Relaxed structures: Zr3CN2

In Zr3CN2, one C atom in 6 was replaced by B, P or Cl. All runs used one cell of 36 atoms, in which the atoms and the lattice relaxed.

B substituting for C in Zr3CN2 (P-6m2), 1 in 6, relaxed in r2SCAN (VASP):
{"group": "P31m", "cell": {"a": 5.595, "c": 16.602}, "sites": [["B", "1a", 0, 0, 0.3322], ["C", "1a", 0, 0, 0.5012], ["C", "2b", "1/3", "2/3", 0.3307], ["C", "2b", "1/3", "2/3", 0.5039], ["N", "1a", 0, 0, 0.162], ["N", "1a", 0, 0, 0.6718], ["N", "1a", 0, 0, 0.8346], ["N", "1a", 0, 0, 0.9984], ["N", "2b", "1/3", "2/3", 0.1605], ["N", "2b", "1/3", "2/3", 0.672], ["N", "2b", "1/3", "2/3", 0.8346], ["N", "2b", "1/3", "2/3", 0.9984], ["Zr", "3c", 0, 0.3326, 0.0827], ["Zr", "3c", 0, 0.3334, 0.7509], ["Zr", "3c", 0, 0.3404, 0.4173], ["Zr", "3c", 0, 0.6596, 0.2508], ["Zr", "3c", 0, 0.6668, 0.9164], ["Zr", "3c", 0, 0.6679, 0.5818]]}

B substituting for C in Zr3CN2 (P-6m2), 1 in 6, relaxed in PBEsol (VASP):
{"group": "P31m", "cell": {"a": 5.558, "c": 16.424}, "sites": [["B", "1a", 0, 0, 0.3329], ["C", "1a", 0, 0, 0.4999], ["C", "2b", "1/3", "2/3", 0.331], ["C", "2b", "1/3", "2/3", 0.5036], ["N", "1a", 0, 0, 0.1633], ["N", "1a", 0, 0, 0.6712], ["N", "1a", 0, 0, 0.8345], ["N", "1a", 0, 0, 0.9986], ["N", "2b", "1/3", "2/3", 0.1609], ["N", "2b", "1/3", "2/3", 0.6715], ["N", "2b", "1/3", "2/3", 0.8345], ["N", "2b", "1/3", "2/3", 0.9985], ["Zr", "3c", 0, 0.3325, 0.0829], ["Zr", "3c", 0, 0.3335, 0.7506], ["Zr", "3c", 0, 0.3414, 0.4176], ["Zr", "3c", 0, 0.659, 0.25], ["Zr", "3c", 0, 0.6668, 0.9164], ["Zr", "3c", 0, 0.668, 0.5824]]}

P substituting for C in Zr3CN2 (P-6m2), 1 in 6, relaxed in r2SCAN (VASP):
{"group": "P31m", "cell": {"a": 5.618, "c": 16.72}, "sites": [["C", "1a", 0, 0, 0.5041], ["C", "2b", "1/3", "2/3", 0.33], ["C", "2b", "1/3", "2/3", 0.5064], ["N", "1a", 0, 0, 0.1582], ["N", "1a", 0, 0, 0.6728], ["N", "1a", 0, 0, 0.8345], ["N", "1a", 0, 0, 0.9966], ["N", "2b", "1/3", "2/3", 0.1587], ["N", "2b", "1/3", "2/3", 0.6729], ["N", "2b", "1/3", "2/3", 0.8346], ["N", "2b", "1/3", "2/3", 0.997], ["P", "1a", 0, 0, 0.3318], ["Zr", "3c", 0, 0.3314, 0.0798], ["Zr", "3c", 0, 0.3335, 0.7515], ["Zr", "3c", 0, 0.3499, 0.4228], ["Zr", "3c", 0, 0.6468, 0.2458], ["Zr", "3c", 0, 0.6665, 0.9157], ["Zr", "3c", 0, 0.6684, 0.5853]]}

P substituting for C in Zr3CN2 (P-6m2), 1 in 6, relaxed in PBEsol (VASP):
{"group": "P31m", "cell": {"a": 5.576, "c": 16.567}, "sites": [["C", "1a", 0, 0, 0.5034], ["C", "2b", "1/3", "2/3", 0.3303], ["C", "2b", "1/3", "2/3", 0.5067], ["N", "1a", 0, 0, 0.1589], ["N", "1a", 0, 0, 0.6726], ["N", "1a", 0, 0, 0.8345], ["N", "1a", 0, 0, 0.9968], ["N", "2b", "1/3", "2/3", 0.1585], ["N", "2b", "1/3", "2/3", 0.6728], ["N", "2b", "1/3", "2/3", 0.8345], ["N", "2b", "1/3", "2/3", 0.997], ["P", "1a", 0, 0, 0.3322], ["Zr", "3c", 0, 0.3315, 0.0798], ["Zr", "3c", 0, 0.3335, 0.7514], ["Zr", "3c", 0, 0.3508, 0.4228], ["Zr", "3c", 0, 0.6471, 0.2453], ["Zr", "3c", 0, 0.6665, 0.9157], ["Zr", "3c", 0, 0.6686, 0.5858]]}

Cl substituting for C in Zr3CN2 (P-6m2), 1 in 6, relaxed in r2SCAN (VASP):
{"group": "P31m", "cell": {"a": 5.604, "c": 16.749}, "sites": [["C", "1a", 0, 0, 0.502], ["C", "2b", "1/3", "2/3", 0.3292], ["C", "2b", "1/3", "2/3", 0.5064], ["Cl", "1a", 0, 0, 0.3306], ["N", "1a", 0, 0, 0.1619], ["N", "1a", 0, 0, 0.6724], ["N", "1a", 0, 0, 0.8345], ["N", "1a", 0, 0, 0.9978], ["N", "2b", "1/3", "2/3", 0.1583], ["N", "2b", "1/3", "2/3", 0.6734], ["N", "2b", "1/3", "2/3", 0.8347], ["N", "2b", "1/3", "2/3", 0.997], ["Zr", "3c", 0, 0.3312, 0.0803], ["Zr", "3c", 0, 0.3337, 0.7525], ["Zr", "3c", 0, 0.3519, 0.4264], ["Zr", "3c", 0, 0.6437, 0.2409], ["Zr", "3c", 0, 0.6663, 0.9146], ["Zr", "3c", 0, 0.6684, 0.5863]]}

Cl substituting for C in Zr3CN2 (P-6m2), 1 in 6, relaxed in PBEsol (VASP):
{"group": "P31m", "cell": {"a": 5.562, "c": 16.594}, "sites": [["C", "1a", 0, 0, 0.5021], ["C", "2b", "1/3", "2/3", 0.3296], ["C", "2b", "1/3", "2/3", 0.5065], ["Cl", "1a", 0, 0, 0.3307], ["N", "1a", 0, 0, 0.162], ["N", "1a", 0, 0, 0.6721], ["N", "1a", 0, 0, 0.8344], ["N", "1a", 0, 0, 0.9978], ["N", "2b", "1/3", "2/3", 0.1583], ["N", "2b", "1/3", "2/3", 0.6731], ["N", "2b", "1/3", "2/3", 0.8346], ["N", "2b", "1/3", "2/3", 0.997], ["Zr", "3c", 0, 0.3315, 0.0799], ["Zr", "3c", 0, 0.3337, 0.7522], ["Zr", "3c", 0, 0.3513, 0.4258], ["Zr", "3c", 0, 0.6446, 0.2412], ["Zr", "3c", 0, 0.6664, 0.9149], ["Zr", "3c", 0, 0.6682, 0.5869]]}
